CuMnSbO4 (Pnma)

The starting structure is that of LiCoAsO4 (Pnma), with Co replaced by Mn, Li replaced by Cu, and As replaced by Sb.

VASP relaxed the atoms and the lattice in PBE+U, with PBE PAW potentials (O, Mn_pv, Cu, Sb), a 520 eV cutoff, Gaussian smearing of 0.05 eV, U = 3.9 eV on Mn d and 2×4×4 k-points along the computed cell's own vectors. r2SCAN was run once at that geometry, with no U, from the same starting spins. The spins are collinear and spin–orbit coupling is left out, so no moment has an orbital part. An atom's moment is the part within a sphere round it, so the atoms' moments needn't add up to the cell's. In a test, such moments on V to Ni lay typically 0.2 to 0.4 μB from measured ordered moments. In a test, a search of spin orders like the one below ended with antiparallel spins for three in four known antiferromagnets, and with parallel ones for seven in eight ferromagnets.

Computing times, on virtual CPUs of a shared server
Method | k-points | Work | Runs | Total CPU time
PBE+U (VASP) | 2×4×4 | 1 cell of 28 atoms, relaxed | 5 | 4.9 h
r2SCAN (VASP) | 2×4×4 | 1 cell of 28 atoms, fixed geometry | 1 | 2 h
A total includes any relaxation, mostly from another method's geometry, and further runs for band edges, spin states, other properties or references, whose cells and meshes can differ.

A machine-learned potential finds that the relaxed structure, once disturbed, distorts and gains about 75 meV per atom or more. In a metal, r2SCAN tends to overstate moments. The PBE+U formation energy is against the pure elements, each relaxed by the same method but with no U on Mn. It includes the fitted corrections of Wang et al. (2021) that the Materials Project uses: −0.687 eV for each O and −1.668 eV for each Mn. In a test on known compounds, such values lay typically 0.05 eV per atom from measured enthalpies, and over 0.18 in one case of ten. It doesn't show whether the crystal is stable against other compounds.

The crystal is orthorhombic (Pnma). Its 28-atom cell in POSCAR format:
CuMnSbO4
1.0
11.4324 0 0
0 6.1789 0
0 0 5.4611
O Mn Cu Sb
16 4 4 4
Direct
0.4175 0.25 0.8447
0.5825 0.75 0.1553
0.9175 0.25 0.6553
0.0825 0.75 0.3447
0.9508 0.75 0.7838
0.4508 0.75 0.7162
0.5492 0.25 0.2838
0.0492 0.25 0.2162
0.1836 0.5214 0.8227
0.8164 0.4786 0.1773
0.6836 0.5214 0.6773
0.1836 0.9786 0.8227
0.3164 0.0214 0.3227
0.3164 0.4786 0.3227
0.8164 0.0214 0.1773
0.6836 0.9786 0.6773
0.2714 0.75 0.5458
0.7286 0.25 0.4542
0.7714 0.75 0.9542
0.2286 0.25 0.0458
0.5 0 0
0 0 0.5
0.5 0.5 0
0 0.5 0.5
0.9048 0.25 0.0208
0.4048 0.25 0.4792
0.0952 0.75 0.9792
0.5952 0.75 0.5208

Spin moments in μB, in the same order of atoms:
PBE+U: 0.02 0.02 0.02 0.02 0.05 0.05 0.05 0.05 0.02 0.02 0.02 0.02 0.02 0.02 0.02 0.02 4.63 4.63 4.63 4.63 0.20 0.20 0.20 0.20 0.00 0.00 0.00 0.00
r2SCAN: 0.02 0.02 0.02 0.02 0.06 0.06 0.06 0.06 0.03 0.03 0.03 0.03 0.03 0.03 0.03 0.03 4.54 4.54 4.54 4.54 0.26 0.26 0.26 0.26 0.00 0.00 0.00 0.00

Net spin moment of the 28-atom cell: PBE+U gives 20.70 μB, r2SCAN gives 20.61 μB
Formation energy: PBE+U gives −1.486 eV/atom
Volume: PBE+U gives 13.78 Å³ per atom

In PBE+U the state given has parallel spins, and no gap or one of under 0.1 eV. Its spins started with sizes of 5 μB on Mn and 1 μB on Cu. The crystal was first relaxed from a start with parallel spins, and two other patterns of signs were then tried at that geometry. The first state is the one given. The nearest other had antiparallel spins that cancel, and lay 2 meV per atom of Mn above it. So small a difference leaves the true order open. The relaxation kept the symmetry of the atoms and their starting spins. Any distortions of under 0.02 Å were then averaged out.